Relaxed structures: C5H5BrNO4Re

Hydrostatic pressure was applied to C5H5BrNO4Re. The atoms and the lattice relaxed at each pressure.

C5H5BrNO4Re (P-1), relaxed in rVV10 (our DFT code):
{"group": "P-1", "cell": {"a": 8.235, "b": 10.429, "c": 10.858, "alpha": 114.86, "beta": 93.22, "gamma": 96.91}, "sites": [["Br", "2i", 0.2756, 0.5001, 0.4467], ["Br", "2i", 0.4896, 0.136, 0.3311], ["C", "2i", 0.0312, 0.8828, 0.6322], ["C", "2i", 0.0737, 0.2222, 0.3495], ["C", "2i", 0.0748, 0.8563, 0.5029], ["C", "2i", 0.0881, 0.3748, 0.5913], ["C", "2i", 0.1324, 0.3519, 0.463], ["C", "2i", 0.2566, 0.9017, 0.0033], ["C", "2i", 0.2798, 0.7771, 0.0143], ["C", "2i", 0.3226, 0.9306, 0.9001], ["C", "2i", 0.4101, 0.8318, 0.8095], ["C", "2i", 0.4295, 0.7073, 0.8221], ["H", "2i", 0.0417, 0.7131, 0.2996], ["H", "2i", 0.0779, 0.9863, 0.7172], ["H", "2i", 0.1098, 0.2055, 0.2492], ["H", "2i", 0.127, 0.4721, 0.6842], ["H", "2i", 0.1594, 0.9311, 0.4818], ["H", "2i", 0.1898, 0.9775, 0.0762], ["H", "2i", 0.2354, 0.7489, 0.0934], ["H", "2i", 0.3103, 0.0303, 0.893], ["H", "2i", 0.3761, 0.5909, 0.9331], ["H", "2i", 0.4944, 0.6253, 0.7553], ["N", "2i", 0.0131, 0.7298, 0.3964], ["N", "2i", 0.3633, 0.6842, 0.9231], ["O", "2i", 0.0104, 0.4466, 0.1261], ["O", "2i", 0.0419, 0.2522, 0.854], ["O", "2i", 0.2168, 0.2373, 0.0831], ["O", "2i", 0.3141, 0.4781, 0.0221], ["O", "2i", 0.3326, 0.7686, 0.3083], ["O", "2i", 0.3428, 0.1077, 0.5446], ["O", "2i", 0.3933, 0.1995, 0.8338], ["O", "2i", 0.414, 0.4041, 0.7212], ["Re", "2i", 0.149, 0.353, 0.0188], ["Re", "2i", 0.456, 0.2354, 0.6984]]}

C5H5BrNO4Re (P-1), at 1 GPa, relaxed in rVV10 (our DFT code):
{"group": "P-1", "cell": {"a": 8.048, "b": 10.342, "c": 10.751, "alpha": 116.18, "beta": 94.2, "gamma": 96.53}, "sites": [["Br", "2i", 0.2796, 0.5022, 0.4433], ["Br", "2i", 0.4951, 0.1306, 0.3339], ["C", "2i", 0.023, 0.8905, 0.6385], ["C", "2i", 0.0697, 0.8587, 0.5076], ["C", "2i", 0.0804, 0.2163, 0.3432], ["C", "2i", 0.0889, 0.38, 0.5885], ["C", "2i", 0.136, 0.3522, 0.4586], ["C", "2i", 0.2464, 0.9127, 0.0029], ["C", "2i", 0.2715, 0.7873, 0.0137], ["C", "2i", 0.3126, 0.9404, 0.8989], ["C", "2i", 0.4012, 0.8389, 0.8065], ["C", "2i", 0.4209, 0.7129, 0.8178], ["H", "2i", 0.0454, 0.7049, 0.302], ["H", "2i", 0.0656, 0.9995, 0.7245], ["H", "2i", 0.118, 0.1969, 0.2418], ["H", "2i", 0.1248, 0.4825, 0.6829], ["H", "2i", 0.1545, 0.9341, 0.4863], ["H", "2i", 0.1791, 0.9907, 0.0775], ["H", "2i", 0.2289, 0.761, 0.0946], ["H", "2i", 0.3008, 0.0415, 0.8931], ["H", "2i", 0.37, 0.5978, 0.9304], ["H", "2i", 0.4867, 0.6289, 0.7495], ["N", "2i", 0.0118, 0.7259, 0.3995], ["N", "2i", 0.3553, 0.6915, 0.9202], ["O", "2i", 0.0096, 0.4548, 0.1258], ["O", "2i", 0.0432, 0.2486, 0.8502], ["O", "2i", 0.2283, 0.2501, 0.0891], ["O", "2i", 0.3172, 0.4902, 0.023], ["O", "2i", 0.3233, 0.7688, 0.3058], ["O", "2i", 0.3418, 0.1065, 0.5437], ["O", "2i", 0.3975, 0.2094, 0.8396], ["O", "2i", 0.4205, 0.4098, 0.7207], ["Re", "2i", 0.1535, 0.3604, 0.0191], ["Re", "2i", 0.4612, 0.2395, 0.7009]]}

C5H5BrNO4Re (P-1), at 1 GPa, relaxed in vdW-DF3-opt1 (Quantum ESPRESSO):
{"group": "P-1", "cell": {"a": 7.938, "b": 10.268, "c": 10.658, "alpha": 116.27, "beta": 94.4, "gamma": 96.44}, "sites": [["Br", "2i", 0.2799, 0.5047, 0.4421], ["Br", "2i", 0.4936, 0.1283, 0.3349], ["C", "2i", 0.0229, 0.8898, 0.6386], ["C", "2i", 0.0681, 0.8571, 0.506], ["C", "2i", 0.0802, 0.2175, 0.3421], ["C", "2i", 0.0908, 0.3834, 0.5896], ["C", "2i", 0.1369, 0.3548, 0.4581], ["C", "2i", 0.2465, 0.9135, 0.0032], ["C", "2i", 0.2714, 0.7863, 0.0122], ["C", "2i", 0.3137, 0.9427, 0.8994], ["C", "2i", 0.4023, 0.8406, 0.8051], ["C", "2i", 0.4214, 0.7126, 0.8147], ["H", "2i", 0.0417, 0.7019, 0.2985], ["H", "2i", 0.0664, 0.0004, 0.7252], ["H", "2i", 0.1172, 0.1981, 0.239], ["H", "2i", 0.1273, 0.4876, 0.6849], ["H", "2i", 0.1529, 0.9333, 0.4836], ["H", "2i", 0.1785, 0.992, 0.0795], ["H", "2i", 0.2285, 0.7587, 0.0936], ["H", "2i", 0.3028, 0.046, 0.8951], ["H", "2i", 0.3704, 0.5953, 0.9271], ["H", "2i", 0.4878, 0.6277, 0.7447], ["N", "2i", 0.0094, 0.7231, 0.3976], ["N", "2i", 0.3555, 0.6903, 0.9173], ["O", "2i", 0.0102, 0.4563, 0.1247], ["O", "2i", 0.0424, 0.2491, 0.8493], ["O", "2i", 0.2304, 0.2529, 0.0891], ["O", "2i", 0.3183, 0.4923, 0.022], ["O", "2i", 0.3227, 0.7693, 0.3047], ["O", "2i", 0.3401, 0.107, 0.5451], ["O", "2i", 0.3967, 0.2125, 0.8421], ["O", "2i", 0.4213, 0.4104, 0.7207], ["Re", "2i", 0.1547, 0.3619, 0.0179], ["Re", "2i", 0.461, 0.2403, 0.7022]]}

C5H5BrNO4Re (P-1), at 1 GPa, relaxed in r2SCAN+D3(BJ) (our DFT code):
{"group": "P-1", "cell": {"a": 8.012, "b": 10.27, "c": 10.717, "alpha": 115.87, "beta": 93.8, "gamma": 96.99}, "sites": [["Br", "2i", 0.2785, 0.5005, 0.44], ["Br", "2i", 0.4945, 0.1272, 0.3328], ["C", "2i", 0.0277, 0.8868, 0.6301], ["C", "2i", 0.0699, 0.8525, 0.4979], ["C", "2i", 0.0757, 0.2178, 0.3475], ["C", "2i", 0.0913, 0.3843, 0.591], ["C", "2i", 0.1354, 0.354, 0.4601], ["C", "2i", 0.2484, 0.91, 0.0019], ["C", "2i", 0.2747, 0.7844, 0.0116], ["C", "2i", 0.3139, 0.94, 0.8987], ["C", "2i", 0.403, 0.8404, 0.806], ["C", "2i", 0.4236, 0.714, 0.8165], ["H", "2i", 0.0399, 0.6966, 0.2952], ["H", "2i", 0.0741, 0.9956, 0.7138], ["H", "2i", 0.1106, 0.1966, 0.2452], ["H", "2i", 0.13, 0.4873, 0.6832], ["H", "2i", 0.1535, 0.9263, 0.4732], ["H", "2i", 0.1806, 0.9864, 0.0766], ["H", "2i", 0.2325, 0.7559, 0.0914], ["H", "2i", 0.3012, 0.0414, 0.8937], ["H", "2i", 0.3746, 0.5972, 0.9273], ["H", "2i", 0.49, 0.6316, 0.7482], ["N", "2i", 0.0092, 0.7196, 0.3932], ["N", "2i", 0.3588, 0.6908, 0.918], ["O", "2i", 0.0099, 0.4535, 0.1248], ["O", "2i", 0.0437, 0.2509, 0.8531], ["O", "2i", 0.225, 0.2502, 0.0879], ["O", "2i", 0.3153, 0.4899, 0.0233], ["O", "2i", 0.3286, 0.767, 0.3065], ["O", "2i", 0.3379, 0.1107, 0.5504], ["O", "2i", 0.3976, 0.2126, 0.8421], ["O", "2i", 0.4196, 0.4112, 0.7232], ["Re", "2i", 0.1525, 0.3606, 0.0194], ["Re", "2i", 0.4586, 0.242, 0.7035]]}

C5H5BrNO4Re (P-1), at 1 GPa, relaxed in HSE06+D3(BJ) (our DFT code):
{"group": "P-1", "cell": {"a": 8.077, "b": 10.262, "c": 10.69, "alpha": 115.44, "beta": 94.01, "gamma": 96.65}, "sites": [["Br", "2i", 0.2774, 0.4991, 0.447], ["Br", "2i", 0.4923, 0.1356, 0.3302], ["C", "2i", 0.0294, 0.8871, 0.6352], ["C", "2i", 0.0756, 0.2187, 0.3471], ["C", "2i", 0.0759, 0.857, 0.5053], ["C", "2i", 0.085, 0.3776, 0.5902], ["C", "2i", 0.1329, 0.3521, 0.4617], ["C", "2i", 0.2524, 0.9062, 0.0033], ["C", "2i", 0.2758, 0.7807, 0.0142], ["C", "2i", 0.319, 0.9341, 0.8998], ["C", "2i", 0.4062, 0.8331, 0.8083], ["C", "2i", 0.4241, 0.7075, 0.8209], ["H", "2i", 0.05, 0.7076, 0.3021], ["H", "2i", 0.0739, 0.994, 0.7208], ["H", "2i", 0.1137, 0.2003, 0.2464], ["H", "2i", 0.1223, 0.4781, 0.6842], ["H", "2i", 0.1614, 0.9321, 0.4844], ["H", "2i", 0.1859, 0.9837, 0.077], ["H", "2i", 0.2321, 0.7537, 0.0946], ["H", "2i", 0.3081, 0.035, 0.893], ["H", "2i", 0.3709, 0.5923, 0.9328], ["H", "2i", 0.4886, 0.6236, 0.7534], ["N", "2i", 0.0169, 0.7271, 0.3985], ["N", "2i", 0.3582, 0.6859, 0.9224], ["O", "2i", 0.0127, 0.4497, 0.1247], ["O", "2i", 0.0418, 0.2504, 0.8536], ["O", "2i", 0.2202, 0.2426, 0.0845], ["O", "2i", 0.3133, 0.48, 0.0207], ["O", "2i", 0.332, 0.7689, 0.3073], ["O", "2i", 0.343, 0.1071, 0.5432], ["O", "2i", 0.3943, 0.201, 0.8323], ["O", "2i", 0.4152, 0.4037, 0.72], ["Re", "2i", 0.1503, 0.3552, 0.0185], ["Re", "2i", 0.4568, 0.2357, 0.6979]]}

C5H5BrNO4Re (P-1), at 2 GPa, relaxed in rVV10 (our DFT code):
{"group": "P-1", "cell": {"a": 7.908, "b": 10.277, "c": 10.667, "alpha": 116.81, "beta": 94.76, "gamma": 96.29}, "sites": [["Br", "2i", 0.282, 0.5051, 0.4408], ["Br", "2i", 0.4968, 0.1267, 0.3355], ["C", "2i", 0.0187, 0.8929, 0.6413], ["C", "2i", 0.0659, 0.8586, 0.5089], ["C", "2i", 0.0833, 0.215, 0.3399], ["C", "2i", 0.0904, 0.3845, 0.5876], ["C", "2i", 0.138, 0.3543, 0.4562], ["C", "2i", 0.2405, 0.9183, 0.0028], ["C", "2i", 0.2671, 0.7922, 0.0131], ["C", "2i", 0.3072, 0.9459, 0.8983], ["C", "2i", 0.3968, 0.8432, 0.8046], ["C", "2i", 0.4166, 0.7157, 0.8146], ["H", "2i", 0.0444, 0.6994, 0.3016], ["H", "2i", 0.0595, 0.0047, 0.7276], ["H", "2i", 0.1209, 0.1945, 0.2373], ["H", "2i", 0.1251, 0.4898, 0.6827], ["H", "2i", 0.15, 0.9344, 0.4869], ["H", "2i", 0.1724, 0.9972, 0.0785], ["H", "2i", 0.2258, 0.7666, 0.0952], ["H", "2i", 0.2955, 0.0481, 0.8936], ["H", "2i", 0.3674, 0.6008, 0.928], ["H", "2i", 0.4831, 0.6307, 0.7451], ["N", "2i", 0.0095, 0.7224, 0.4], ["N", "2i", 0.3514, 0.6949, 0.9179], ["O", "2i", 0.0083, 0.4587, 0.1257], ["O", "2i", 0.0431, 0.2469, 0.8477], ["O", "2i", 0.2341, 0.2564, 0.0924], ["O", "2i", 0.3185, 0.7704, 0.305], ["O", "2i", 0.3196, 0.4971, 0.0243], ["O", "2i", 0.3388, 0.1059, 0.5436], ["O", "2i", 0.3984, 0.2149, 0.8436], ["O", "2i", 0.424, 0.413, 0.7202], ["Re", "2i", 0.1558, 0.3642, 0.019], ["Re", "2i", 0.4632, 0.2416, 0.7026]]}

C5H5BrNO4Re (P-1), at 2 GPa, relaxed in vdW-DF3-opt1 (Quantum ESPRESSO):
{"group": "P-1", "cell": {"a": 7.794, "b": 10.205, "c": 10.579, "alpha": 117.0, "beta": 94.77, "gamma": 96.28}, "sites": [["Br", "2i", 0.2828, 0.5087, 0.4397], ["Br", "2i", 0.4945, 0.1241, 0.3364], ["C", "2i", 0.0188, 0.8914, 0.6418], ["C", "2i", 0.0637, 0.8566, 0.5074], ["C", "2i", 0.0828, 0.2173, 0.3384], ["C", "2i", 0.0929, 0.3885, 0.589], ["C", "2i", 0.1391, 0.3578, 0.4558], ["C", "2i", 0.2403, 0.9195, 0.0034], ["C", "2i", 0.2672, 0.7919, 0.0122], ["C", "2i", 0.3083, 0.9485, 0.899], ["C", "2i", 0.3985, 0.8451, 0.8035], ["C", "2i", 0.4181, 0.7159, 0.8119], ["H", "2i", 0.0397, 0.6962, 0.2977], ["H", "2i", 0.0608, 0.0049, 0.729], ["H", "2i", 0.1192, 0.1971, 0.2341], ["H", "2i", 0.1282, 0.4955, 0.6852], ["H", "2i", 0.1477, 0.9334, 0.4843], ["H", "2i", 0.171, 0.9989, 0.0807], ["H", "2i", 0.2254, 0.7651, 0.0949], ["H", "2i", 0.2975, 0.0527, 0.8957], ["H", "2i", 0.3686, 0.599, 0.9255], ["H", "2i", 0.4854, 0.6299, 0.7406], ["N", "2i", 0.0063, 0.7193, 0.3979], ["N", "2i", 0.3524, 0.6944, 0.9155], ["O", "2i", 0.0083, 0.4598, 0.1243], ["O", "2i", 0.0425, 0.2473, 0.8463], ["O", "2i", 0.2356, 0.2591, 0.092], ["O", "2i", 0.3182, 0.771, 0.3043], ["O", "2i", 0.3207, 0.5, 0.0238], ["O", "2i", 0.3366, 0.1067, 0.5456], ["O", "2i", 0.397, 0.2185, 0.8466], ["O", "2i", 0.4246, 0.4138, 0.7209], ["Re", "2i", 0.157, 0.3656, 0.0175], ["Re", "2i", 0.4627, 0.2427, 0.7043]]}

C5H5BrNO4Re (P-1), at 2 GPa, relaxed in r2SCAN+D3(BJ) (our DFT code):
{"group": "P-1", "cell": {"a": 7.868, "b": 10.2, "c": 10.627, "alpha": 116.61, "beta": 94.41, "gamma": 96.63}, "sites": [["Br", "2i", 0.2812, 0.5036, 0.4382], ["Br", "2i", 0.4958, 0.1238, 0.3344], ["C", "2i", 0.0219, 0.8903, 0.6348], ["C", "2i", 0.0656, 0.8538, 0.5012], ["C", "2i", 0.0801, 0.2159, 0.3432], ["C", "2i", 0.0923, 0.388, 0.5896], ["C", "2i", 0.1378, 0.3556, 0.4574], ["C", "2i", 0.2417, 0.9153, 0.0015], ["C", "2i", 0.27, 0.7891, 0.0109], ["C", "2i", 0.308, 0.9451, 0.8979], ["C", "2i", 0.3988, 0.8441, 0.8041], ["C", "2i", 0.4198, 0.7164, 0.8135], ["H", "2i", 0.0408, 0.6925, 0.2966], ["H", "2i", 0.0656, 0.0021, 0.7194], ["H", "2i", 0.1158, 0.1939, 0.24], ["H", "2i", 0.1288, 0.4938, 0.6829], ["H", "2i", 0.1489, 0.9283, 0.4766], ["H", "2i", 0.1727, 0.9927, 0.0772], ["H", "2i", 0.2289, 0.7614, 0.0919], ["H", "2i", 0.295, 0.0475, 0.8937], ["H", "2i", 0.3723, 0.5997, 0.9249], ["H", "2i", 0.4871, 0.6327, 0.7439], ["N", "2i", 0.0073, 0.7174, 0.3951], ["N", "2i", 0.355, 0.6939, 0.9158], ["O", "2i", 0.0087, 0.4574, 0.1244], ["O", "2i", 0.0439, 0.2487, 0.8498], ["O", "2i", 0.231, 0.2559, 0.0906], ["O", "2i", 0.318, 0.4964, 0.0244], ["O", "2i", 0.3228, 0.7685, 0.3054], ["O", "2i", 0.3365, 0.1092, 0.5493], ["O", "2i", 0.399, 0.2172, 0.8455], ["O", "2i", 0.4228, 0.4138, 0.7227], ["Re", "2i", 0.155, 0.3639, 0.0189], ["Re", "2i", 0.4613, 0.2435, 0.7049]]}

C5H5BrNO4Re (P-1), at 2 GPa, relaxed in HSE06+D3(BJ) (our DFT code):
{"group": "P-1", "cell": {"a": 7.917, "b": 10.187, "c": 10.599, "alpha": 116.3, "beta": 94.55, "gamma": 96.41}, "sites": [["Br", "2i", 0.2803, 0.5018, 0.4433], ["Br", "2i", 0.4951, 0.1301, 0.3329], ["C", "2i", 0.0239, 0.8912, 0.6386], ["C", "2i", 0.0708, 0.8577, 0.5069], ["C", "2i", 0.0795, 0.2159, 0.3428], ["C", "2i", 0.0876, 0.3823, 0.5889], ["C", "2i", 0.1358, 0.3536, 0.4585], ["C", "2i", 0.2452, 0.9136, 0.0029], ["C", "2i", 0.2707, 0.7873, 0.0131], ["C", "2i", 0.312, 0.9415, 0.8988], ["C", "2i", 0.4006, 0.8391, 0.8055], ["C", "2i", 0.4192, 0.7119, 0.8166], ["H", "2i", 0.048, 0.7016, 0.3016], ["H", "2i", 0.0664, 0.0017, 0.7247], ["H", "2i", 0.1175, 0.196, 0.2408], ["H", "2i", 0.1236, 0.4862, 0.6838], ["H", "2i", 0.1557, 0.9334, 0.4851], ["H", "2i", 0.178, 0.9923, 0.0782], ["H", "2i", 0.2284, 0.761, 0.0947], ["H", "2i", 0.3011, 0.0437, 0.8934], ["H", "2i", 0.3684, 0.5967, 0.9293], ["H", "2i", 0.4849, 0.627, 0.7475], ["N", "2i", 0.0133, 0.7237, 0.3991], ["N", "2i", 0.3538, 0.6909, 0.919], ["O", "2i", 0.0114, 0.4551, 0.1251], ["O", "2i", 0.0423, 0.2483, 0.8512], ["O", "2i", 0.2287, 0.2516, 0.0889], ["O", "2i", 0.3156, 0.4893, 0.0217], ["O", "2i", 0.3253, 0.7702, 0.3059], ["O", "2i", 0.3406, 0.1068, 0.5442], ["O", "2i", 0.3969, 0.2098, 0.8384], ["O", "2i", 0.4212, 0.4086, 0.7198], ["Re", "2i", 0.1535, 0.3606, 0.0188], ["Re", "2i", 0.4604, 0.239, 0.7006]]}

C5H5BrNO4Re (P-1), at 3 GPa, relaxed in rVV10 (our DFT code):
{"group": "P-1", "cell": {"a": 7.796, "b": 10.22, "c": 10.599, "alpha": 117.21, "beta": 95.12, "gamma": 96.19}, "sites": [["Br", "2i", 0.2839, 0.5073, 0.4374], ["Br", "2i", 0.4961, 0.124, 0.3362], ["C", "2i", 0.0166, 0.894, 0.6426], ["C", "2i", 0.0625, 0.8575, 0.5085], ["C", "2i", 0.0841, 0.2144, 0.3371], ["C", "2i", 0.0922, 0.3888, 0.5867], ["C", "2i", 0.1391, 0.3563, 0.4538], ["C", "2i", 0.2367, 0.9198, 0.0023], ["C", "2i", 0.2653, 0.7933, 0.0123], ["C", "2i", 0.304, 0.948, 0.8978], ["C", "2i", 0.3952, 0.845, 0.8033], ["C", "2i", 0.4155, 0.7165, 0.8121], ["H", "2i", 0.0413, 0.694, 0.3], ["H", "2i", 0.0568, 0.008, 0.7289], ["H", "2i", 0.1207, 0.1926, 0.2333], ["H", "2i", 0.1264, 0.4963, 0.682], ["H", "2i", 0.1456, 0.9335, 0.4851], ["H", "2i", 0.1673, 0.9988, 0.0787], ["H", "2i", 0.2249, 0.7679, 0.0952], ["H", "2i", 0.292, 0.051, 0.8938], ["H", "2i", 0.3678, 0.6008, 0.9258], ["H", "2i", 0.4827, 0.631, 0.7415], ["N", "2i", 0.0065, 0.7187, 0.3995], ["N", "2i", 0.3505, 0.6954, 0.9159], ["O", "2i", 0.0074, 0.4605, 0.1261], ["O", "2i", 0.0415, 0.2458, 0.8454], ["O", "2i", 0.2359, 0.2576, 0.0932], ["O", "2i", 0.3159, 0.7718, 0.3048], ["O", "2i", 0.3221, 0.5005, 0.0259], ["O", "2i", 0.3359, 0.104, 0.5425], ["O", "2i", 0.3974, 0.2168, 0.8456], ["O", "2i", 0.4243, 0.4137, 0.7193], ["Re", "2i", 0.1569, 0.3653, 0.0187], ["Re", "2i", 0.4633, 0.2417, 0.7031]]}

C5H5BrNO4Re (P-1), at 3 GPa, relaxed in vdW-DF3-opt1 (Quantum ESPRESSO):
{"group": "P-1", "cell": {"a": 7.678, "b": 10.157, "c": 10.518, "alpha": 117.53, "beta": 94.97, "gamma": 96.22}, "sites": [["Br", "2i", 0.2843, 0.5122, 0.4376], ["Br", "2i", 0.494, 0.121, 0.3375], ["C", "2i", 0.0162, 0.8923, 0.6442], ["C", "2i", 0.0599, 0.8561, 0.5081], ["C", "2i", 0.0838, 0.2177, 0.3355], ["C", "2i", 0.0951, 0.3923, 0.5886], ["C", "2i", 0.1404, 0.3603, 0.454], ["C", "2i", 0.2364, 0.9227, 0.0033], ["C", "2i", 0.2652, 0.7947, 0.0118], ["C", "2i", 0.305, 0.9519, 0.8987], ["C", "2i", 0.3968, 0.8479, 0.8021], ["C", "2i", 0.417, 0.7178, 0.8094], ["H", "2i", 0.0361, 0.6925, 0.2966], ["H", "2i", 0.0574, 0.0077, 0.7319], ["H", "2i", 0.119, 0.1971, 0.23], ["H", "2i", 0.1299, 0.5013, 0.6856], ["H", "2i", 0.1428, 0.9337, 0.4843], ["H", "2i", 0.1657, 0.0024, 0.0815], ["H", "2i", 0.2243, 0.7684, 0.0953], ["H", "2i", 0.2939, 0.0569, 0.8963], ["H", "2i", 0.369, 0.6008, 0.9235], ["H", "2i", 0.4851, 0.6311, 0.7369], ["N", "2i", 0.0029, 0.7166, 0.3978], ["N", "2i", 0.3514, 0.6965, 0.9138], ["O", "2i", 0.0066, 0.4616, 0.1245], ["O", "2i", 0.0413, 0.2462, 0.844], ["O", "2i", 0.2381, 0.2621, 0.0934], ["O", "2i", 0.3154, 0.7732, 0.3046], ["O", "2i", 0.3226, 0.5052, 0.0257], ["O", "2i", 0.3332, 0.1063, 0.5459], ["O", "2i", 0.3961, 0.2222, 0.8499], ["O", "2i", 0.4269, 0.4159, 0.7211], ["Re", "2i", 0.1584, 0.3675, 0.0171], ["Re", "2i", 0.4634, 0.244, 0.7059]]}

C5H5BrNO4Re (P-1), at 3 GPa, relaxed in r2SCAN+D3(BJ) (our DFT code):
{"group": "P-1", "cell": {"a": 7.748, "b": 10.144, "c": 10.569, "alpha": 117.13, "beta": 94.65, "gamma": 96.68}, "sites": [["Br", "2i", 0.2832, 0.5066, 0.4357], ["Br", "2i", 0.496, 0.1208, 0.3356], ["C", "2i", 0.0197, 0.8916, 0.6361], ["C", "2i", 0.0622, 0.853, 0.5009], ["C", "2i", 0.0811, 0.2154, 0.3408], ["C", "2i", 0.0943, 0.3924, 0.5892], ["C", "2i", 0.1392, 0.3579, 0.4556], ["C", "2i", 0.2375, 0.9185, 0.0013], ["C", "2i", 0.2685, 0.7924, 0.011], ["C", "2i", 0.3038, 0.9482, 0.8971], ["C", "2i", 0.3966, 0.847, 0.8027], ["C", "2i", 0.419, 0.7186, 0.8116], ["H", "2i", 0.0377, 0.6873, 0.2949], ["H", "2i", 0.0628, 0.0058, 0.7209], ["H", "2i", 0.1158, 0.1923, 0.2364], ["H", "2i", 0.1304, 0.5007, 0.6828], ["H", "2i", 0.1443, 0.9279, 0.475], ["H", "2i", 0.167, 0.9961, 0.0776], ["H", "2i", 0.2286, 0.7653, 0.0931], ["H", "2i", 0.2897, 0.051, 0.8932], ["H", "2i", 0.3735, 0.6021, 0.924], ["H", "2i", 0.4873, 0.6344, 0.7412], ["N", "2i", 0.0042, 0.7138, 0.3945], ["N", "2i", 0.3547, 0.6965, 0.9149], ["O", "2i", 0.0067, 0.4594, 0.1241], ["O", "2i", 0.0421, 0.2471, 0.8472], ["O", "2i", 0.2326, 0.2585, 0.0918], ["O", "2i", 0.3196, 0.7692, 0.3046], ["O", "2i", 0.3202, 0.5009, 0.0258], ["O", "2i", 0.3337, 0.1084, 0.5488], ["O", "2i", 0.3976, 0.2201, 0.8478], ["O", "2i", 0.4242, 0.4159, 0.7229], ["Re", "2i", 0.1558, 0.3657, 0.0183], ["Re", "2i", 0.4618, 0.2448, 0.7061]]}

C5H5BrNO4Re (P-1), at 3 GPa, relaxed in HSE06+D3(BJ) (our DFT code):
{"group": "P-1", "cell": {"a": 7.792, "b": 10.124, "c": 10.526, "alpha": 116.85, "beta": 94.93, "gamma": 96.27}, "sites": [["Br", "2i", 0.2826, 0.5048, 0.4405], ["Br", "2i", 0.4951, 0.1266, 0.3342], ["C", "2i", 0.0204, 0.8929, 0.6405], ["C", "2i", 0.0666, 0.857, 0.507], ["C", "2i", 0.0816, 0.2152, 0.3399], ["C", "2i", 0.0897, 0.3869, 0.5883], ["C", "2i", 0.1377, 0.3559, 0.4563], ["C", "2i", 0.2404, 0.9171, 0.0023], ["C", "2i", 0.268, 0.7904, 0.0123], ["C", "2i", 0.3078, 0.9452, 0.8979], ["C", "2i", 0.3981, 0.8423, 0.8037], ["C", "2i", 0.4175, 0.714, 0.8138], ["H", "2i", 0.0451, 0.6962, 0.3001], ["H", "2i", 0.0617, 0.0059, 0.7267], ["H", "2i", 0.119, 0.1941, 0.2367], ["H", "2i", 0.1251, 0.4934, 0.6837], ["H", "2i", 0.1507, 0.9331, 0.4842], ["H", "2i", 0.1716, 0.9962, 0.0783], ["H", "2i", 0.2267, 0.7644, 0.0948], ["H", "2i", 0.2964, 0.0483, 0.8934], ["H", "2i", 0.3684, 0.5985, 0.927], ["H", "2i", 0.4844, 0.6284, 0.7438], ["N", "2i", 0.01, 0.72, 0.3988], ["N", "2i", 0.3522, 0.6931, 0.9169], ["O", "2i", 0.0098, 0.4581, 0.1249], ["O", "2i", 0.0417, 0.2469, 0.8485], ["O", "2i", 0.232, 0.2554, 0.0907], ["O", "2i", 0.318, 0.4946, 0.0231], ["O", "2i", 0.3216, 0.7715, 0.3054], ["O", "2i", 0.3377, 0.1056, 0.5439], ["O", "2i", 0.397, 0.2137, 0.8416], ["O", "2i", 0.4232, 0.4108, 0.7196], ["Re", "2i", 0.155, 0.3631, 0.0184], ["Re", "2i", 0.4615, 0.2402, 0.7018]]}
